Relaxed structures: CsRbO2

One point defect at a time was put into CsRbO2: Rb vacancy; O interstitial; Rb interstitial. The perfect cell has 32 atoms. Its lattice was held, and the atoms relaxed.

A neutral Rb vacancy in CsRbO2 (Imm2), 32-atom cell, spin-polarized, relaxed in PBEsol:
{"group": "Fmm2", "cell": {"a": 12.385, "b": 16.844, "c": 14.452}, "sites": [["Cs", "4a", 0, 0, 0.1137], ["Cs", "4a", 0, 0, 0.6485], ["Cs", "8c", 0, 0.2373, 0.1169], ["Cs", "16e", 0.2386, 0.1181, 0.8765], ["O", "8d", 0.1788, 0, 0.5088], ["O", "8d", 0.2031, 0, 0.0179], ["O", "16e", 0.0585, 0.142, 0.7444], ["O", "16e", 0.0595, 0.1199, 0.2525], ["O", "16e", 0.1906, 0.2497, 0.9982], ["Rb", "4a", 0, 0, 0.3747], ["Rb", "8c", 0, 0.2417, 0.3676], ["Rb", "16e", 0.2419, 0.1287, 0.6213]]}

A neutral O interstitial in CsRbO2 (Imm2), 32-atom cell, relaxed in PBEsol:
33
Lattice="0 -6.1925 7.2259 0 -6.1925 -7.2259 8.4221 6.1925 0" pbc="T T T"
O 3.978 -3.06 -6.843
Cs 0.015 -6.212 -5.481
O 2.089 -6.894 -3.556
O 2.074 -5.408 -3.618
O 6.383 -0.759 -3.623
O 6.388 0.728 -3.593
Rb 4.254 -6.049 -1.967
Rb 4.254 -0.081 -1.963
Rb 0.026 -6.193 -1.906
Cs 6.361 -3.068 -1.856
Cs 2.179 -3.068 -1.763
O 4.477 -8.085 -0.289
O 4.47 1.952 -0.273
O 0.018 -10.01 0.024
O 0.017 -8.522 0.029
O 0.1 -3.818 0.039
O 4.257 -3.817 0.049
O 0.1 -2.332 0.044
O 4.257 -2.331 0.054
Rb 6.401 3.115 1.628
Cs 0.018 -6.132 1.745
Rb 2.155 -3.077 1.744
Rb 6.335 -3.077 1.661
Cs 4.226 -6.12 1.833
Cs 4.226 -0.035 1.832
Rb 1.777 -9.27 1.965
O 2.076 -6.926 3.618
O 6.39 -0.674 3.636
O 6.385 0.812 3.594
O 2.09 -5.439 3.666
Cs 6.572 -3.068 5.231
Rb 0.025 -6.134 5.319
Cs 2.158 -3.068 5.414

A neutral Rb interstitial in CsRbO2 (Imm2), 32-atom cell, relaxed in PBEsol:
33
Lattice="0 -6.1925 7.2259 0 -6.1925 -7.2259 8.4221 6.1925 0" pbc="T T T"
Rb 6.262 -3.011 -5.508
Cs 0.142 -6.325 -5.424
O 2.265 -6.905 -3.578
O 2.167 -5.411 -3.552
O 6.333 -0.769 -3.553
O 6.366 0.722 -3.613
Rb 0.061 -6.201 -1.928
Rb 4.211 0.054 -1.949
Cs 1.963 -9.336 -1.781
Rb 4.211 -6.096 -1.787
Cs 6.459 3.049 -1.781
Cs 2.216 -3.049 -1.701
Cs 6.206 -3.049 -1.701
O 4.211 -8.421 -0.237
O 4.211 2.491 -0.051
O 0.074 -10.142 -0.021
O 0.033 -8.643 0.03
O 8.348 2.243 -0.021
O 8.389 3.742 0.03
O 4.211 -2.253 0.44
O 4.211 -3.738 0.534
Rb 2.16 -9.203 1.718
Rb 1.699 -3.384 1.731
Rb 6.723 -3.384 1.731
Cs 4.211 0.33 1.66
Cs 4.211 -6.22 1.803
Cs 8.28 -0.132 1.802
Rb 4.211 -2.506 3.137
O 2.056 -5.47 3.612
O 6.157 -0.713 3.648
O 2.09 -6.962 3.673
O 6.255 0.781 3.674
Rb 8.361 -0.009 5.298
